Crystal record: Ti2V (Cmcm)

The starting structure is a calculated one from the Open Quantum Materials Database.

Method
The geometry is from r2SCAN (our DFT code, 500 eV cutoff) under symmetry constraints. Values from the hybrid HSE06 (our DFT code), PBEsol (our DFT code) and the hybrid HSEsol+SOC (our DFT code) follow a separate relaxation.

Computing times, on virtual CPUs of a shared AMD EPYC server
Method | k-points | One run
r2SCAN (our DFT code) | 8×8×8 | 53 s on 1 CPU
r2SCAN (VASP) | 8×8×8 | not given
PBEsol (our DFT code) | 8×8×8 | 41 s on 1 CPU
r2SCAN+SOC (our DFT code) | 8×8×8 | 76 s on 2 CPUs
OFR2 (VASP) | 8×8×8 | not given
HSE06 (our DFT code) | 7×7×7 | 57 s on 4 CPUs
HSEsol+SOC (our DFT code) | 7×7×7 | 2.8 min on 16 CPUs
One run is the wall time to compute the 6-atom cell from scratch, at fixed geometry with those k-points, plus any analysis of its bands, orbitals and charges, which differs between methods.

HSE06 tends to make a metal's bands too wide and its moments too large, so a GGA is often nearer to measurement. HSEsol+SOC tends to make a metal's bands too wide and its moments too large, so a GGA is often nearer to measurement. HSEsol is HSE06's screened hybrid on PBEsol in place of PBE. The density of states is a broadened average over interpolated bands, and can be 20% or more from the value at the Fermi level itself. A review of the runs doubts the density of states from HSE06 (our DFT code) and HSEsol+SOC (our DFT code), as the k-mesh, or the interpolation on it, may be too coarse.

Structure
Orthorhombic, Cmcm (No. 63), with a = 8.144 Å, b = 5.162 Å, c = 4.520 Å
Ti 8g (0.163, 0.142, 1/4)
V 4c (0, 0.625, 1/4)

Properties
Property | Method and value
Formation energy (eV/atom) | r2SCAN gives 0.111, HSE06 gives 0.124, PBEsol gives 0.112
Volume per atom (Å³) | r2SCAN gives 15.84, HSE06 gives 15.72, PBEsol gives 15.36, HSEsol+SOC gives 15.29
Density of states at E_F (states/eV per atom) | r2SCAN gives 1.21, HSE06 gives 0.76, PBEsol gives 1.36, HSEsol+SOC gives 0.74
Highest phonon at Γ (cm⁻¹) | HSE06 gives 285, PBEsol gives 266

It has no band gap in r2SCAN, and the states at the Fermi level are mainly Ti d and V d. It has none in HSE06 or HSEsol+SOC either.

Stability
At 0 K, PBEsol finds almost no stiffness against one strain, though HSE06 finds no imaginary vibration at the zone centre. In r2SCAN it is unstable against its elements.